Crystal record: MoCoNi2Si5 (Imm2)

The starting structure is that of NiSi2 (Fm-3m), with 1/6 of the Si replaced by Mo and 1/3 of the Ni replaced by Co in one ordered arrangement.

How was it computed?
We optimised the atoms and lattice with plane-wave r2SCAN in VASP, keeping the symmetry. For comparison we relaxed it with PBEsol (VASP) and the machine-learned potential PET-OMat-S.

Computing times, on virtual CPUs of a shared Intel Xeon server
Method | k-points | One run
r2SCAN (VASP) | 8×8×8 | not given
r2SCAN (GPAW) | 8×8×8 | 28 min on 8 CPUs
PBEsol (VASP) | 8×8×8 | not given
HLE17 (VASP) | 8×8×8 | not given
PET-OMat-S | n/a | under 1 s on 1 CPU
One run is the wall time to compute the 9-atom cell from scratch, at fixed geometry with those k-points, plus any analysis of its bands, orbitals and charges, which differs between methods.

The properties listed below are for a state with no moment on Co or Ni. The density of states is a broadened average over interpolated bands, and can be 20% or more from the value at the Fermi level itself.

Where are the atoms?
The crystal is orthorhombic (Imm2). Its primitive cell in extended XYZ format, in Å:
9
Lattice="3.7905 0 0 0 0 -3.7895 1.8953 8.3369 1.8947" pbc="T T T"
Si 3.791 1.389 -1.895
Si 3.791 4.069 -1.895
Si 1.895 4.166 0
Si 3.791 6.976 -1.895
Si 1.895 1.445 0
Co 3.791 0.096 0
Ni 1.895 2.783 -1.895
Ni 3.791 5.44 0
Mo 1.895 6.984 0

What does the calculation predict?
Formation energy (eV/atom): r2SCAN gives −0.286, PBEsol gives −0.389, PET-OMat-S gives −0.296
Volume per atom (Å³): r2SCAN gives 13.31, PBEsol gives 13.26, PET-OMat-S gives 13.63
Bulk modulus (GPa): PET-OMat-S gives 158
Density of states at E_F (states/eV per atom): r2SCAN gives 0.50, PBEsol gives 0.55

It has no band gap in r2SCAN, and the states at the Fermi level are mainly Mo d, Co d and Ni d. The tight-binding model GFN1-xTB disagrees on the volume per atom, giving 15.46 Å³.

What is known of its stability?
At 0 K, PET-OMat-S finds no imaginary vibration in a supercell of 36 atoms.